Relaxed structures: Pt2Ag3

Films of Pt2Ag3 were cut with (001) or (101) faces. Each has the bulk's composition, and bare surfaces. Indices refer to the conventional cell of the ordered crystal (I4/mmm). On the cubic axes of the simpler crystal in which Ag and Pt aren't told apart, (001) is of the type {100} and (101) is of the type {551}. The in-plane lattice was held at the bulk's, and all atoms relaxed.

The (001) surface of Pt2Ag3 (I4/mmm), 10.3 Å film, relaxed in r2SCAN:
5
Lattice="2.7985 0 0 0 2.7985 0 0 0 21.1741" pbc="T T F"
Ag 1.399 1.399 6.469
Pt 0 0 8.502
Ag 1.399 1.399 10.587
Pt 0 0 12.672
Ag 1.399 1.399 14.705

The (001) surface of Pt2Ag3 (I4/mmm), 10.3 Å film, relaxed in PBEsol:
5
Lattice="2.7762 0 0 0 2.7762 0 0 0 21.1741" pbc="T T F"
Ag 1.388 1.388 6.521
Pt 0 0 8.532
Ag 1.388 1.388 10.587
Pt 0 0 12.642
Ag 1.388 1.388 14.653
